Relaxed structures: Ag4BrClI2

Sheets with different numbers of (001) layers were taken from layered Ag4BrClI2, stacked as in the bulk. Each sheet stands free in vacuum, and its atoms and in-plane lattice relaxed.

A sheet of Ag4BrClI2 (I4mm), 1 layer, relaxed in PBE+D3(BJ) (Quantum ESPRESSO):
8
Lattice="6.0474 0 0 0 6.0474 0 0 0 16.3957" pbc="T T F"
I 3.024 0 6.339
I 0 3.024 6.339
Ag 1.529 1.529 8.281
Ag 4.519 1.529 8.281
Ag 1.529 4.519 8.281
Ag 4.519 4.519 8.281
Cl 0 0 9.869
Br 3.024 3.024 10.082

A sheet of Ag4BrClI2 (I4mm), 2 layers, relaxed in PBE+D3(BJ) (Quantum ESPRESSO):
16
Lattice="6.1139 0 0 0 6.1139 0 0 0 21.7555" pbc="T T F"
I 3.057 0 6.143
I 0 3.057 6.143
Ag 1.535 1.535 8.06
Ag 4.579 1.535 8.06
Ag 1.535 4.579 8.06
Ag 4.579 4.579 8.06
Cl 0 0 9.623
Br 3.057 3.057 9.776
I 3.057 0 11.974
I 0 3.057 11.974
Ag 1.508 1.508 13.863
Ag 4.606 1.508 13.863
Ag 1.508 4.606 13.863
Ag 4.606 4.606 13.863
Cl 3.057 3.057 15.418
Br 0 0 15.646
